Monoclinic MgCo3O4 from first principles

This crystal was derived from MgZn3O4 (Cm; itself made from ZnO by substitution) by replacing Zn by Co.

Method
PBE: plane-wave DFT (VASP), gave the structure
SevenNet-0: machine-learned potential, relaxed for itself

Computing times, on virtual CPUs of a shared server
Method | k-points | One run
PBE (VASP) | 12×8×12 | 8.1 min on 16 CPUs
SevenNet-0 | n/a | under 1 s on 1 CPU
One run is the wall time to compute the 8-atom cell from scratch, at fixed geometry with those k-points, plus any analysis of its bands, orbitals and charges, which differs between methods.

The spins were started parallel, and another order may lie lower.

Structure
The crystal is monoclinic (Cm). Its primitive cell in JSON:
{"lattice_angstrom": [[0.0, 3.2603, 0.0], [-2.655, 0.0, 4.9427], [3.2643, -1.6301, 4.9354]], "species": ["O", "O", "O", "O", "Mg", "Co", "Co", "Co"], "fractional": [[0.9415, 0.3949, 0.8831], [0.1929, 0.4727, 0.3859], [0.4378, 0.8939, 0.8757], [0.6889, 0.9761, 0.3778], [0.2475, 0.0801, 0.4949], [0.7498, 0.585, 0.4996], [0.0042, 0.6676, 0.0084], [0.4979, 0.1691, 0.9958]]}

Mg has 4 O at 1.96 to 1.98 Å; Co has 4 O at 1.96 to 2.00 Å.

Stability
At 0 K, SevenNet-0 finds no imaginary vibration in a supercell of 16 atoms.

Properties
Property | PBE | SevenNet-0
Band gap (eV) | 0.24 | n/a
Formation energy (eV/atom) | −1.154 | n/a
Spin moment per atom (μB) | 1.12 | n/a
Volume per atom (Å³) | 11.92 | 12.29
Bulk modulus (GPa) | n/a | 112

The PBE gap is so narrow that the bands may be crossed or inverted.